Crystal record: Ni9Al2Si (P4/mmm)

The starting structure is a calculated one from the Alexandria database (agm005846340).

Method
Structure relaxed by r2SCAN in the program VASP. Relaxed separately: PBEsol (VASP), the machine-learned potential PET-OMat-S and MS1 (VASP).

Computing times, on virtual CPUs of a shared Intel Xeon server
Method | k-points | One run
r2SCAN (VASP) | 9×9×3 | not given
r2SCAN (GPAW) | 9×9×3 | 4.8 min on 8 CPUs
PBEsol (VASP) | 9×9×3 | not given
MS2 (VASP) | 9×9×3 | not given
MS1 (VASP) | 9×9×3 | not given
r2SCAN-L (VASP) | 9×9×3 | not given
PET-OMat-S | n/a | under 1 s on 1 CPU
One run is the wall time to compute the 12-atom cell from scratch, at fixed geometry with those k-points, plus any analysis of its bands, orbitals and charges, which differs between methods.

The properties listed below are for a state with no moment on Ni. MS1 is a meta-GGA “made simple”, with one fitted parameter. The density of states is a broadened average over interpolated bands, and can be 20% or more from the value at the Fermi level itself.

Properties
Method | Formation energy (eV/atom) | Volume per atom (Å³) | Bulk modulus (GPa) | Density of states within 0.4 eV of E_F (states/eV per atom)
r2SCAN | −0.425 | 10.75 | n/a | 0.89
PBEsol | −0.475 | 10.71 | n/a | 0.98
PET-OMat-S | −0.442 | 11.05 | 197 | n/a
MS1 | −0.445 | 10.64 | n/a | 0.80

It has no band gap in r2SCAN, and the states at the Fermi level are mainly Ni d.

Stability
At 0 K, PET-OMat-S finds no imaginary vibration in a supercell of 48 atoms.

Structure
data_Ni9Al2Si
_symmetry_space_group_name_H-M 'P4/mmm'
_symmetry_Int_Tables_number 123
_cell_length_a 3.504
_cell_length_b 3.504
_cell_length_c 10.506
_cell_angle_alpha 90
_cell_angle_beta 90
_cell_angle_gamma 90
loop_
_atom_site_label
_atom_site_fract_x
_atom_site_fract_y
_atom_site_fract_z
Al1 0.5 0.5 0.332
Si1 0.5 0.5 0
Ni1 0 0 0
Ni2 0 0.5 0.5
Ni3 0 0 0.3298
Ni4 0 0.5 0.1606